Relaxed structures: Ag2HgSiSeTe3

The Si and Ag atoms of Ag2HgSiSeTe3 were arranged in different patterns on the sites that they share. All patterns used one cell of 16 atoms with 6 of these sites, and the atoms and the lattice relaxed.

Ag2HgSiSeTe3 (Cm), Cm order with 67% unlike pairs, relaxed in r2SCAN (VASP):
{"group": "Cm", "cell": {"a": 9.02, "b": 8.759, "c": 7.512, "beta": 125.81}, "sites": [["Ag", "4b", 0.0257, 0.2282, 0.0042], ["Hg", "2a", 0.4337, 0, 0.484], ["Se", "2a", 0.375, 0.5, 0.7265], ["Si", "2a", 0.4945, 0.5, 0.5345], ["Te", "2a", 0.3446, 0, 0.7856], ["Te", "4b", 0.3967, 0.2761, 0.2696]]}

Ag2HgSiSeTe3 (Cm), Cm order with 67% unlike pairs, relaxed in PBEsol (GPAW):
{"group": "Cm", "cell": {"a": 8.732, "b": 8.76, "c": 7.42, "beta": 125.28}, "sites": [["Ag", "4b", 0.487, 0.2668, 0.0004], ["Hg", "2a", 0.0269, 0.5, 0.4973], ["Se", "2a", 0.1234, 0, 0.2618], ["Si", "2a", 0.0093, 0, 0.4735], ["Te", "2a", 0.151, 0.5, 0.2195], ["Te", "4b", 0.1114, 0.2258, 0.7344]]}

Ag2HgSiSeTe3 (Cm), Cm order with 50% unlike pairs, relaxed in r2SCAN (VASP):
{"group": "Cm", "cell": {"a": 12.905, "b": 8.666, "c": 8.739, "beta": 90.32}, "sites": [["Ag", "2a", 0.2699, 0, 0.2992], ["Ag", "2a", 0.2712, 0.5, 0.7297], ["Ag", "4b", 0.4913, 0.2613, 0.0062], ["Hg", "2a", 0.2301, 0, 0.7997], ["Hg", "2a", 0.2463, 0.5, 0.212], ["Se", "2a", 0.3719, 0.5, 0.986], ["Se", "2a", 0.4139, 0, 0.5181], ["Si", "4b", 0.0142, 0.2632, 0.5014], ["Te", "2a", 0.3733, 0, 0.0267], ["Te", "2a", 0.4034, 0.5, 0.4864], ["Te", "4b", 0.1195, 0.2698, 0.745], ["Te", "4b", 0.1242, 0.2368, 0.265]]}

Ag2HgSiSeTe3 (Cm), Cm order with 50% unlike pairs, relaxed in PBEsol (GPAW):
{"group": "Cm", "cell": {"a": 12.488, "b": 8.694, "c": 8.638, "beta": 90.02}, "sites": [["Ag", "2a", 0.2645, 0.5, 0.7355], ["Ag", "2a", 0.2674, 0, 0.2982], ["Ag", "4b", 0.491, 0.2614, 0.0053], ["Hg", "2a", 0.2411, 0, 0.7804], ["Hg", "2a", 0.2519, 0.5, 0.2283], ["Se", "2a", 0.3723, 0.5, 0.9865], ["Se", "2a", 0.4088, 0, 0.5202], ["Si", "4b", 0.0116, 0.2619, 0.5003], ["Te", "2a", 0.3755, 0, 0.027], ["Te", "2a", 0.4006, 0.5, 0.4927], ["Te", "4b", 0.1203, 0.2654, 0.7465], ["Te", "4b", 0.1252, 0.2368, 0.26]]}
